Computed properties of MgCd3Ge2 (Pn-3m)

MgCd3Ge2 was derived from Mg2Ge (Fm-3m) by replacing 75% of the Mg by Cd in an ordered pattern.

Our DFT code relaxed the cell in r2SCAN, with our DFT code's soft PAW datasets, plane waves to 500 eV, Gaussian smearing of 0.1 eV. That geometry also served for SCAN (VASP). A copy was also relaxed with PBEsol (GPAW) and the machine-learned potential PET-OMat-S.

Computing times, on virtual CPUs of a shared Intel Xeon server
Method | k-points | One run
r2SCAN (our DFT code) | 5×5×5 | 1.7 min on 1 CPU
r2SCAN (GPAW) | 5×5×5 | not given
PBEsol (GPAW) | 5×5×5 | not given
SCAN (VASP) | 5×5×5 | not given
HSE06 (our DFT code) | 5×5×5 | 4.6 min on 8 CPUs
PET-OMat-S | n/a | under 1 s on 1 CPU
One run is the wall time to compute the 12-atom cell from scratch, at fixed geometry with those k-points, plus any analysis of its bands, orbitals and charges, which differs between methods.

The density of states is a broadened average over interpolated bands, and can be 20% or more from the value at the Fermi level itself.

The crystal is cubic (Pn-3m). Its primitive cell in extended XYZ format, in Å:
12
Lattice="0 0 6.4822 6.4822 0 0 0 6.4822 0" pbc="T T T"
Cd 1.621 1.621 1.621
Cd 4.862 4.862 1.621
Cd 1.621 4.862 4.862
Cd 4.862 4.862 4.862
Cd 1.621 1.621 4.862
Cd 4.862 1.621 1.621
Mg 4.862 1.621 4.862
Mg 1.621 4.862 1.621
Ge 0 0 0
Ge 3.241 3.241 0
Ge 0 3.241 3.241
Ge 3.241 0 3.241

Method | Formation energy (eV/atom) | Volume per atom (Å³) | Density of states within 0.4 eV of E_F (states/eV per atom)
r2SCAN | −0.022 | 22.70 | 0.16
PBEsol | 0.003 | 22.19 | 0.21
PET-OMat-S | 0.022 | 23.63 | n/a
SCAN | n/a | n/a | 0.20

It has no band gap in r2SCAN, and the states at the Fermi level are mainly Ge p and Cd s. It has none in HSE06 either.

At 0 K, PET-OMat-S finds it unstable, with imaginary vibration at the zone centre (down to 58i cm⁻¹).